Relaxed structures: Cr4S3Se3

One point defect at a time was put into Cr4S3Se3: Cr vacancy (site 1 of 4); Cr vacancy (site 2 of 4); Cr vacancy (site 3 of 4). The perfect cell has 30 atoms. Its lattice was held, and the atoms relaxed.

Cr4S3Se3 (R3), spin-polarized, relaxed in r2SCAN (VASP):
{"group": "R3", "cell": {"a": 6.112, "c": 17.235}, "sites": [["Cr", "3a", 0, 0, 0.3241], ["Cr", "3a", 0, 0, 0.5051], ["Cr", "3a", 0, 0, 0.6692], ["Cr", "3a", 0, 0, 0.9945], ["S", "9b", 0.0045, 0.3221, 0.5874], ["Se", "9b", 0.0094, 0.6731, 0.0816]]}

Cr4S3Se3 (R3), spin-polarized, relaxed in PBEsol (VASP):
{"group": "R3", "cell": {"a": 5.946, "c": 16.675}, "sites": [["Cr", "3a", 0, 0, 0.3267], ["Cr", "3a", 0, 0, 0.5066], ["Cr", "3a", 0, 0, 0.6637], ["Cr", "3a", 0, 0, 0.9942], ["S", "9b", 0.005, 0.3381, 0.2515], ["Se", "9b", 0.0034, 0.6687, 0.7514]]}

A neutral Cr vacancy (site 1 of 4) in Cr4S3Se3 (R3), 30-atom cell, spin-polarized, relaxed in r2SCAN (VASP):
29
Lattice="3.0561 -5.2934 0 3.0561 5.2934 0 0 0 17.2351" pbc="T T T"
Cr 3.056 1.764 0.189
S 2.056 -3.387 1.346
S 4.961 -1.819 1.346
S 2.151 -0.087 1.346
Cr 3.056 -1.764 2.75
Se 4.086 -3.494 4.312
Se 1.044 -1.792 4.312
Se 4.039 -0.008 4.312
Cr 0 0 5.674
Cr 3.056 1.764 5.825
Cr 3.056 -1.764 5.862
S 1.958 0.018 7.092
S 5.118 1.686 7.092
S 2.093 3.589 7.092
Cr 0 0 8.519
Se 4.03 -3.548 10.096
Se 1.024 -1.716 10.096
Se 4.114 -0.029 10.096
Cr 3.056 1.764 11.481
Cr 3.056 -1.764 11.594
Cr 0 0 11.676
S 2.09 0.054 12.871
S 5.02 1.783 12.871
S 2.058 3.456 12.871
Cr 3.056 1.764 14.323
Se 4.094 0.07 15.845
Se 1.07 1.713 15.845
Se 4.005 3.51 15.845
Cr 3.056 -1.764 17.231

A neutral Cr vacancy (site 1 of 4) in Cr4S3Se3 (R3), 30-atom cell, spin-polarized, relaxed in PBEsol (VASP) (doubtful):
29
Lattice="2.9731 -5.1495 0 2.9731 5.1495 0 0 0 16.6754" pbc="T T T"
Cr 2.973 -1.717 0.023
Cr 2.973 1.717 0.072
S 1.981 -3.346 1.301
S 4.88 -1.761 1.301
S 2.058 -0.043 1.301
Cr 2.973 -1.717 2.583
Se 3.971 0.016 4.103
Se 1.001 1.703 4.103
Se 3.947 3.431 4.103
Cr 2.973 -1.717 5.631
Cr 0 0 5.573
Cr 2.973 1.717 5.621
S 2 -3.459 6.901
S 4.969 -1.688 6.901
S 1.951 -0.002 6.901
Cr 0 0 8.22
Se 3.963 -3.426 9.741
Se 0.998 -1.719 9.741
Se 3.959 -0.005 9.741
Cr 2.973 1.717 11.213
Cr 2.973 -1.717 11.252
Cr 0 0 11.289
S 1.998 0.024 12.535
S 4.926 1.718 12.535
S 1.995 3.407 12.535
Cr 2.973 1.717 13.904
Se 4.033 0.015 15.298
Se 0.97 1.649 15.298
Se 3.917 3.485 15.298

A neutral Cr vacancy (site 2 of 4) in Cr4S3Se3 (R3), 30-atom cell, spin-polarized, relaxed in r2SCAN (VASP):
29
Lattice="3.0561 -5.2934 0 3.0561 5.2934 0 0 0 17.2351" pbc="T T T"
Cr 0 0 0.093
Cr 3.056 1.764 0.155
S 2.094 -3.467 1.367
S 5.012 -1.746 1.367
S 2.062 -0.08 1.367
Cr 3.056 -1.764 2.808
Se 4.054 -3.52 4.351
Se 1.037 -1.75 4.351
Se 4.078 -0.023 4.351
Cr 3.056 1.764 5.794
Cr 0 0 5.891
Cr 3.056 -1.764 5.962
S 2.014 0.008 7.095
S 5.098 1.74 7.095
S 2.056 3.545 7.095
Se 4.033 -3.54 10.072
Se 1.03 -1.723 10.072
Se 4.105 -0.031 10.072
Cr 3.056 1.764 11.413
Cr 3.056 -1.764 11.633
Cr 0 0 11.56
S 2.064 0.069 12.845
S 5.02 1.753 12.845
S 2.084 3.471 12.845
Cr 3.056 1.764 14.246
Se 4.084 0.046 15.822
Se 1.054 1.733 15.822
Se 4.03 3.514 15.822
Cr 3.056 -1.764 17.195

A neutral Cr vacancy (site 2 of 4) in Cr4S3Se3 (R3), 30-atom cell, spin-polarized, relaxed in PBEsol (VASP):
29
Lattice="2.9731 -5.1495 0 2.9731 5.1495 0 0 0 16.6754" pbc="T T T"
Cr 2.973 -1.717 0.05
Cr 0 0 0.097
Cr 2.973 1.717 0.108
S 1.993 -3.404 1.367
S 4.925 -1.721 1.367
S 2.001 -0.024 1.367
Cr 2.973 -1.717 2.701
Se 3.996 0.015 4.157
Se 0.988 1.681 4.157
Se 3.935 3.453 4.157
Cr 2.973 1.717 5.636
Cr 2.973 -1.717 5.725
Cr 0 0 5.723
S 2.002 -3.44 6.929
S 4.951 -1.696 6.929
S 1.966 -0.014 6.929
Se 0.983 -1.702 9.685
Se 3.981 0 9.685
Se 0.982 1.702 9.685
Cr 2.973 1.717 11.116
Cr 2.973 -1.717 11.23
Cr 0 0 11.17
S 1.976 0.033 12.466
S 4.929 1.695 12.466
S 2.014 3.421 12.466
Cr 2.973 1.717 13.755
Se 3.948 -3.439 15.255
Se 0.994 -1.7 15.255
Se 3.977 -0.011 15.255

A neutral Cr vacancy (site 3 of 4) in Cr4S3Se3 (R3), 30-atom cell, spin-polarized, relaxed in r2SCAN (VASP):
29
Lattice="3.0561 -5.2934 0 3.0561 5.2934 0 0 0 17.2351" pbc="T T T"
Cr 0 0 0.058
Cr 3.056 1.764 0.138
S 2.105 -3.462 1.356
S 5.002 -1.739 1.356
S 2.062 -0.092 1.356
Cr 3.056 -1.764 2.784
Se 4.08 -3.476 4.411
Se 1.062 -1.795 4.411
Se 4.026 -0.022 4.411
Cr 0 0 5.783
Cr 3.056 1.764 5.923
Cr 3.056 -1.764 5.98
S 1.966 0.025 7.207
S 5.108 1.69 7.207
S 2.095 3.578 7.207
Cr 0 0 8.67
Se 4.041 -3.537 10.069
Se 1.028 -1.731 10.069
Se 4.099 -0.025 10.069
Cr 3.056 1.764 11.414
Cr 3.056 -1.764 11.526
S 2.095 0.08 12.765
S 4.996 1.774 12.765
S 2.078 3.439 12.765
Cr 3.056 1.764 14.074
Se 4.08 0.07 15.793
Se 1.077 1.725 15.793
Se 4.012 3.498 15.793
Cr 3.056 -1.764 17.154

A neutral Cr vacancy (site 3 of 4) in Cr4S3Se3 (R3), 30-atom cell, spin-polarized, relaxed in PBEsol (VASP) (doubtful):
29
Lattice="2.9731 -5.1495 0 2.9731 5.1495 0 0 0 16.6754" pbc="T T T"
Cr 2.973 -1.717 0.01
Cr 0 0 0.073
Cr 2.973 1.717 0.109
S 2.006 -3.398 1.364
S 4.913 -1.714 1.364
S 2.001 -0.038 1.364
Cr 2.973 -1.717 2.681
Se 3.971 0.004 4.235
Se 0.991 1.709 4.235
Se 3.957 3.437 4.235
Cr 0 0 5.723
Cr 2.973 1.717 5.733
Cr 2.973 -1.717 5.774
S 1.976 0.004 7.037
S 4.955 1.709 7.037
S 1.989 3.436 7.037
Cr 0 0 8.342
Se 3.957 -3.424 9.67
Se 1.002 -1.715 9.67
Se 3.96 -0.01 9.67
Cr 2.973 1.717 11.047
Cr 2.973 -1.717 11.145
S 2.006 0.053 12.35
S 4.897 1.711 12.35
S 2.016 3.386 12.35
Cr 2.973 1.717 13.593
Se 3.969 0.018 15.232
Se 1.004 1.703 15.232
Se 3.946 3.429 15.232
